Crystal record: BaCu2B2O6 (I4/mcm)

This crystal was derived from SrCu2B2O6 (I-42m) by replacing Sr by Ba.

Method
VASP relaxed the cell in PBE, with PBE PAW potentials (B, O, Cu, Ba_sv_GW), a 520 eV cutoff, Gaussian smearing of 0.02 eV. That geometry also served for SCAN (VASP). A copy was also relaxed with the machine-learned potential MACE-MPA-0.

Computing times, on virtual CPUs of a shared server
Method | k-points | One run
PBE (VASP) | 4×4×4 | 3.8 min on 6 CPUs
SCAN (VASP) | 4×4×4 | 14 min on 16 CPUs
MACE-MPA-0 | n/a | under 1 s on 1 CPU
One run is the wall time to compute the 22-atom cell from scratch, at fixed geometry with those k-points, plus any analysis of its bands, orbitals and charges, which differs between methods.

Bulk BaCu2B2O6 was computed with parallel spins. At its relaxed geometry under PBE, one antiparallel start ends about 40 meV per magnetic atom lower, so the moment, gap and stability given are not the ground state's.

Structure
data_BaCu2B2O6
_symmetry_space_group_name_H-M 'I4/mcm'
_symmetry_Int_Tables_number 140
_cell_length_a 9.192
_cell_length_b 9.192
_cell_length_c 7.436
_cell_angle_alpha 90
_cell_angle_beta 90
_cell_angle_gamma 90
loop_
_atom_site_label
_atom_site_fract_x
_atom_site_fract_y
_atom_site_fract_z
B1 0.2961 0.2039 0
O1 0.1477 0.1739 0
O2 0.4017 0.0983 0
Cu1 0.114 0.386 0
Ba1 0 0 0.25

Ba has 8 O at 2.80 Å; Cu has 1 B at 2.37 and 4 O at 1.96 to 1.97 Å.

Properties
Property | PBE | MACE-MPA-0 | SCAN
Band gap (eV) | 0.20 | n/a | 1.25
Formation energy (eV/atom) | −1.916 | −2.044 | n/a
Spin moment per atom (μB) | 0.18 | n/a | 0.18
Volume per atom (Å³) | 14.28 | 14.82 | n/a
Bulk modulus (GPa) | n/a | 56 | n/a

The PBE gap is so narrow that the bands may be crossed or inverted. In Quantum ESPRESSO, PBE gives a band gap of 0.08 eV.

Stability
At 0 K, MACE-MPA-0 finds it unstable, with imaginary vibration at the zone centre (down to 34i cm⁻¹).